Relaxed structures: MoIr5

Hydrostatic pressure was applied to MoIr5. The atoms and the lattice relaxed at each pressure.

MoIr5 (Cmmm), relaxed in GAM (VASP):
{"group": "Cmmm", "cell": {"a": 3.871, "b": 11.561, "c": 3.882}, "sites": [["Ir", "2c", 0, 0.5, 0.5], ["Ir", "4i", 0, 0.3383, 0], ["Ir", "4j", 0, 0.1659, 0.5], ["Mo", "2a", 0, 0, 0]]}

MoIr5 (Cmmm), relaxed in HSE06 (our DFT code):
{"group": "Cmmm", "cell": {"a": 3.84, "b": 11.467, "c": 3.857}, "sites": [["Ir", "2c", 0, 0.5, 0.5], ["Ir", "4i", 0, 0.3401, 0], ["Ir", "4j", 0, 0.1655, 0.5], ["Mo", "2a", 0, 0, 0]]}

MoIr5 (Cmmm), relaxed in HSE12s (our DFT code):
{"group": "Cmmm", "cell": {"a": 3.83, "b": 11.429, "c": 3.847}, "sites": [["Ir", "2c", 0, 0.5, 0.5], ["Ir", "4i", 0, 0.3402, 0], ["Ir", "4j", 0, 0.1653, 0.5], ["Mo", "2a", 0, 0, 0]]}

MoIr5 (Cmmm), at 4 GPa, relaxed in r2SCAN (our DFT code):
{"group": "Cmmm", "cell": {"a": 3.845, "b": 11.493, "c": 3.86}, "sites": [["Ir", "2c", 0, 0.5, 0.5], ["Ir", "4i", 0, 0.3393, 0], ["Ir", "4j", 0, 0.166, 0.5], ["Mo", "2a", 0, 0, 0]]}

MoIr5 (Cmmm), at 4 GPa, relaxed in PBEsol (our DFT code):
{"group": "Cmmm", "cell": {"a": 3.83, "b": 11.455, "c": 3.842}, "sites": [["Ir", "2c", 0, 0.5, 0.5], ["Ir", "4i", 0, 0.3388, 0], ["Ir", "4j", 0, 0.1661, 0.5], ["Mo", "2a", 0, 0, 0]]}

MoIr5 (Cmmm), at 4 GPa, relaxed in GAM (VASP):
{"group": "Cmmm", "cell": {"a": 3.855, "b": 11.514, "c": 3.865}, "sites": [["Ir", "2c", 0, 0.5, 0.5], ["Ir", "4i", 0, 0.3381, 0], ["Ir", "4j", 0, 0.1659, 0.5], ["Mo", "2a", 0, 0, 0]]}

MoIr5 (Cmmm), at 4 GPa, relaxed in HSE06 (our DFT code):
{"group": "Cmmm", "cell": {"a": 3.827, "b": 11.428, "c": 3.843}, "sites": [["Ir", "2c", 0, 0.5, 0.5], ["Ir", "4i", 0, 0.3399, 0], ["Ir", "4j", 0, 0.1656, 0.5], ["Mo", "2a", 0, 0, 0]]}

MoIr5 (Cmmm), at 4 GPa, relaxed in HSE12s (our DFT code):
{"group": "Cmmm", "cell": {"a": 3.818, "b": 11.389, "c": 3.834}, "sites": [["Ir", "2c", 0, 0.5, 0.5], ["Ir", "4i", 0, 0.34, 0], ["Ir", "4j", 0, 0.1654, 0.5], ["Mo", "2a", 0, 0, 0]]}

MoIr5 (Cmmm), at 8 GPa, relaxed in r2SCAN (our DFT code):
{"group": "Cmmm", "cell": {"a": 3.833, "b": 11.454, "c": 3.847}, "sites": [["Ir", "2c", 0, 0.5, 0.5], ["Ir", "4i", 0, 0.3391, 0], ["Ir", "4j", 0, 0.166, 0.5], ["Mo", "2a", 0, 0, 0]]}

MoIr5 (Cmmm), at 8 GPa, relaxed in PBEsol (our DFT code):
{"group": "Cmmm", "cell": {"a": 3.818, "b": 11.417, "c": 3.829}, "sites": [["Ir", "2c", 0, 0.5, 0.5], ["Ir", "4i", 0, 0.3386, 0], ["Ir", "4j", 0, 0.1661, 0.5], ["Mo", "2a", 0, 0, 0]]}

MoIr5 (Cmmm), at 8 GPa, relaxed in GAM (VASP):
{"group": "Cmmm", "cell": {"a": 3.84, "b": 11.47, "c": 3.85}, "sites": [["Ir", "2c", 0, 0.5, 0.5], ["Ir", "4i", 0, 0.338, 0], ["Ir", "4j", 0, 0.1659, 0.5], ["Mo", "2a", 0, 0, 0]]}

MoIr5 (Cmmm), at 8 GPa, relaxed in HSE06 (our DFT code):
{"group": "Cmmm", "cell": {"a": 3.815, "b": 11.391, "c": 3.83}, "sites": [["Ir", "2c", 0, 0.5, 0.5], ["Ir", "4i", 0, 0.3397, 0], ["Ir", "4j", 0, 0.1656, 0.5], ["Mo", "2a", 0, 0, 0]]}

MoIr5 (Cmmm), at 8 GPa, relaxed in HSE12s (our DFT code):
{"group": "Cmmm", "cell": {"a": 3.806, "b": 11.353, "c": 3.822}, "sites": [["Ir", "2c", 0, 0.5, 0.5], ["Ir", "4i", 0, 0.3398, 0], ["Ir", "4j", 0, 0.1654, 0.5], ["Mo", "2a", 0, 0, 0]]}

MoIr5 (Cmmm), at 12 GPa, relaxed in r2SCAN (our DFT code):
{"group": "Cmmm", "cell": {"a": 3.82, "b": 11.417, "c": 3.834}, "sites": [["Ir", "2c", 0, 0.5, 0.5], ["Ir", "4i", 0, 0.3389, 0], ["Ir", "4j", 0, 0.1661, 0.5], ["Mo", "2a", 0, 0, 0]]}

MoIr5 (Cmmm), at 12 GPa, relaxed in PBEsol (our DFT code):
{"group": "Cmmm", "cell": {"a": 3.806, "b": 11.38, "c": 3.816}, "sites": [["Ir", "2c", 0, 0.5, 0.5], ["Ir", "4i", 0, 0.3384, 0], ["Ir", "4j", 0, 0.1661, 0.5], ["Mo", "2a", 0, 0, 0]]}

MoIr5 (Cmmm), at 12 GPa, relaxed in GAM (VASP):
{"group": "Cmmm", "cell": {"a": 3.825, "b": 11.427, "c": 3.835}, "sites": [["Ir", "2c", 0, 0.5, 0.5], ["Ir", "4i", 0, 0.3379, 0], ["Ir", "4j", 0, 0.166, 0.5], ["Mo", "2a", 0, 0, 0]]}

MoIr5 (Cmmm), at 12 GPa, relaxed in HSE06 (our DFT code):
{"group": "Cmmm", "cell": {"a": 3.803, "b": 11.356, "c": 3.818}, "sites": [["Ir", "2c", 0, 0.5, 0.5], ["Ir", "4i", 0, 0.3395, 0], ["Ir", "4j", 0, 0.1657, 0.5], ["Mo", "2a", 0, 0, 0]]}

MoIr5 (Cmmm), at 12 GPa, relaxed in HSE12s (our DFT code):
{"group": "Cmmm", "cell": {"a": 3.794, "b": 11.319, "c": 3.81}, "sites": [["Ir", "2c", 0, 0.5, 0.5], ["Ir", "4i", 0, 0.3397, 0], ["Ir", "4j", 0, 0.1655, 0.5], ["Mo", "2a", 0, 0, 0]]}

MoIr5 (Cmmm), at 16 GPa, relaxed in r2SCAN (our DFT code):
{"group": "Cmmm", "cell": {"a": 3.809, "b": 11.381, "c": 3.822}, "sites": [["Ir", "2c", 0, 0.5, 0.5], ["Ir", "4i", 0, 0.3387, 0], ["Ir", "4j", 0, 0.1661, 0.5], ["Mo", "2a", 0, 0, 0]]}

MoIr5 (Cmmm), at 16 GPa, relaxed in PBEsol (our DFT code):
{"group": "Cmmm", "cell": {"a": 3.794, "b": 11.346, "c": 3.804}, "sites": [["Ir", "2c", 0, 0.5, 0.5], ["Ir", "4i", 0, 0.3383, 0], ["Ir", "4j", 0, 0.1661, 0.5], ["Mo", "2a", 0, 0, 0]]}

MoIr5 (Cmmm), at 16 GPa, relaxed in GAM (VASP):
{"group": "Cmmm", "cell": {"a": 3.812, "b": 11.387, "c": 3.822}, "sites": [["Ir", "2c", 0, 0.5, 0.5], ["Ir", "4i", 0, 0.3378, 0], ["Ir", "4j", 0, 0.166, 0.5], ["Mo", "2a", 0, 0, 0]]}

MoIr5 (Cmmm), at 16 GPa, relaxed in HSE06 (our DFT code):
{"group": "Cmmm", "cell": {"a": 3.792, "b": 11.322, "c": 3.806}, "sites": [["Ir", "2c", 0, 0.5, 0.5], ["Ir", "4i", 0, 0.3394, 0], ["Ir", "4j", 0, 0.1657, 0.5], ["Mo", "2a", 0, 0, 0]]}

MoIr5 (Cmmm), at 16 GPa, relaxed in HSE12s (our DFT code):
{"group": "Cmmm", "cell": {"a": 3.784, "b": 11.286, "c": 3.799}, "sites": [["Ir", "2c", 0, 0.5, 0.5], ["Ir", "4i", 0, 0.3395, 0], ["Ir", "4j", 0, 0.1655, 0.5], ["Mo", "2a", 0, 0, 0]]}
